Crystal record: CsNa2Bi (R3m)

CsNa2Bi was modelled from CsNa2As (R3m) by replacing As by Bi.

We optimised the atoms and lattice with plane-wave HSE06 in VASP, keeping the symmetry. For comparison we relaxed it with r2SCAN (VASP), the machine-learned potential SevenNet-0 and PBEsol (VASP).

Computing times, on virtual CPUs of a shared Intel Xeon server
Method | k-points | One run
HSE06 (VASP) | 5×5×5 | not given
PBEsol (VASP) | 9×9×9 | not given
r2SCAN (VASP) | 9×9×9 | not given
r2SCAN+D3(BJ) (GPAW) | 9×9×9 | 12 min on 2 CPUs
HSE12s (VASP) | 5×5×5 | not given
SevenNet-0 | n/a | under 1 s on 1 CPU
One run is the wall time to compute the 4-atom cell from scratch, at fixed geometry with those k-points, plus any analysis of its bands, orbitals and charges, which differs between methods. Semilocal runs correct the energies, forces and stresses of HSE06 (VASP) for a coarse k-mesh, and a single run's time leaves them out.

Spin-orbit coupling is left out of the properties listed below, though the crystal holds Bi. The Fermi velocity is from interpolated bands, which at times puts it 10 to 20% too low. The density of states is a broadened average over interpolated bands, and can be 20% or more from the value at the Fermi level itself.

Trigonal, R3m (No. 160, hexagonal axes), with a = 5.510 Å, c = 20.661 Å
Na 3a (0, 0, 0.1782), 3a (0, 0, 0.4733)
Bi 3a (0, 0, 0.8040)
Cs 3a (0, 0, 0.0008)

Property | Method and value
Band gap (eV) | HSE06 gives 0.26, r2SCAN gives 0.20, PBEsol gives 0.00
Formation energy (eV/atom) | HSE06 gives −0.421, r2SCAN gives −0.486, SevenNet-0 gives −0.366, PBEsol gives −0.357
Volume per atom (Å³) | HSE06 gives 45.27, r2SCAN gives 45.20, SevenNet-0 gives 45.45, PBEsol gives 43.64
Bulk modulus (GPa) | SevenNet-0 gives 10
Density of states at E_F (states/eV per atom) | PBEsol gives 0.20
Mean Fermi velocity (10⁵ m/s) | PBEsol gives 1.6

At 0 K, SevenNet-0 finds no imaginary vibration in a supercell of 32 atoms.